Relaxed structures: Ti2NbVO8

Hydrostatic pressure was applied to Ti2NbVO8. The atoms and the lattice relaxed at each pressure.

Ti2NbVO8 (C2/m), at 1.5 GPa, spin-polarized, relaxed in PBE (VASP):
{"group": "C2/m", "cell": {"a": 9.35, "b": 5.951, "c": 4.677, "beta": 90.61}, "sites": [["Nb", "2b", 0, 0.5, 0], ["O", "4i", 0.1513, 0, 0.3024], ["O", "4i", 0.1531, 0.5, 0.3058], ["O", "8j", 0.0997, 0.2519, 0.8003], ["Ti", "4f", 0.25, 0.25, 0.5], ["V", "2a", 0, 0, 0]]}

Ti2NbVO8 (C2/m), at 3 GPa, spin-polarized, relaxed in PBE (VASP):
{"group": "C2/m", "cell": {"a": 9.325, "b": 5.941, "c": 4.665, "beta": 90.6}, "sites": [["Nb", "2b", 0, 0.5, 0], ["O", "4i", 0.1512, 0, 0.3021], ["O", "4i", 0.153, 0.5, 0.3058], ["O", "8j", 0.0998, 0.2516, 0.8001], ["Ti", "4f", 0.25, 0.25, 0.5], ["V", "2a", 0, 0, 0]]}

Ti2NbVO8 (C2/m), at 6 GPa, spin-polarized, relaxed in PBE (VASP):
{"group": "C2/m", "cell": {"a": 9.278, "b": 5.922, "c": 4.643, "beta": 90.59}, "sites": [["Nb", "2b", 0, 0.5, 0], ["O", "4i", 0.1509, 0, 0.3015], ["O", "4i", 0.1527, 0.5, 0.3059], ["O", "8j", 0.1001, 0.251, 0.7998], ["Ti", "4f", 0.25, 0.25, 0.5], ["V", "2a", 0, 0, 0]]}
